Relaxed structures: LaGdV2O6

In LaGdV2O6, every La atom was replaced by Y or Nd. Each began in the structure of LaGdV2O6, and the atoms and the lattice relaxed within its symmetry.

YGdV2O6 (P4/mmm), held on the lattice of LaGdV2O6, spin-polarized, relaxed in PBE:
{"group": "P4/mmm", "cell": {"a": 3.874, "c": 7.732}, "sites": [["Gd", "1b", 0, 0, 0.5], ["O", "1c", 0.5, 0.5, 0], ["O", "1d", 0.5, 0.5, 0.5], ["O", "4i", 0, 0.5, 0.2435], ["V", "2h", 0.5, 0.5, 0.2491], ["Y", "1a", 0, 0, 0]]}
